Relaxed structures: LaLuO3

In LaLuO3, every Lu atom was replaced by Al, Sc or Y. Each began in the structure of LaLuO3, and the atoms and the lattice relaxed within its symmetry.

LaLuO3 (R-3), relaxed in optPBE-vdW (VASP):
{"group": "R-3", "cell": {"a": 5.94, "c": 15.579}, "sites": [["La", "6c", 0, 0, 0.1327], ["Lu", "6c", 0, 0, 0.3521], ["O", "18f", 0.0256, 0.7221, 0.2535]]}

LaAlO3 (R-3), relaxed in r2SCAN (our DFT code):
{"group": "R-3", "cell": {"a": 5.3, "c": 15.381}, "sites": [["Al", "6c", 0, 0, 0.3402], ["La", "6c", 0, 0, 0.1232], ["O", "18f", 0.0091, 0.4087, 0.9287]]}

LaAlO3 (R-3), relaxed in optPBE-vdW (VASP):
{"group": "R-3", "cell": {"a": 5.358, "c": 15.427}, "sites": [["Al", "6c", 0, 0, 0.3408], ["La", "6c", 0, 0, 0.1237], ["O", "18f", 0.0095, 0.4075, 0.9283]]}

LaScO3 (R-3), relaxed in optPBE-vdW (VASP):
{"group": "R-3", "cell": {"a": 5.738, "c": 15.44}, "sites": [["La", "6c", 0, 0, 0.1297], ["O", "18f", 0.0213, 0.3955, 0.9224], ["Sc", "6c", 0, 0, 0.3482]]}

LaYO3 (R-3), relaxed in optPBE-vdW (VASP):
{"group": "R-3", "cell": {"a": 6.02, "c": 15.61}, "sites": [["La", "6c", 0, 0, 0.1339], ["O", "18f", 0.0195, 0.3, 0.2528], ["Y", "6c", 0, 0, 0.3541]]}

LaScO3 (R-3), held on the lattice of LaLuO3, relaxed in r2SCAN (our DFT code):
{"group": "R-3", "cell": {"a": 5.89, "c": 15.476}, "sites": [["La", "6c", 0, 0, 0.1302], ["O", "18f", 0.0247, 0.3926, 0.9237], ["Sc", "6c", 0, 0, 0.3474]]}

LaScO3 (R-3), held on the lattice of LaLuO3, relaxed in PBEsol (our DFT code):
{"group": "R-3", "cell": {"a": 5.86, "c": 15.323}, "sites": [["La", "6c", 0, 0, 0.1308], ["O", "18f", 0.0257, 0.3937, 0.9232], ["Sc", "6c", 0, 0, 0.3479]]}

LaScO3 (R-3), held on the lattice of LaLuO3, relaxed in optPBE-vdW (VASP):
{"group": "R-3", "cell": {"a": 5.94, "c": 15.566}, "sites": [["La", "6c", 0, 0, 0.1308], ["O", "18f", 0.0242, 0.6328, 0.9233], ["Sc", "6c", 0, 0, 0.3482]]}
